Relaxed structures: CdZnSe2

In CdZnSe2, a fraction x of the Cd atoms was replaced by Hg. Every composition used one cell of 16 atoms with 4 of these sites, and the atoms and the lattice relaxed.

CdHgZn2Se4 (Pm), relaxed in PBE:
{"group": "Pm", "cell": {"a": 7.301, "b": 4.219, "c": 7.361, "beta": 109.29}, "sites": [["Cd", "1a", 0.5017, 0, 0.5032], ["Hg", "1b", 0.0034, 0.5, 0.5098], ["Se", "1a", 0.1194, 0, 0.3538], ["Se", "1a", 0.6291, 0, 0.8882], ["Se", "1b", 0.1312, 0.5, 0.8942], ["Se", "1b", 0.6168, 0.5, 0.3543], ["Zn", "1a", 0.9974, 0, 0.9982], ["Zn", "1b", 0.501, 0.5, 0.9983]]}
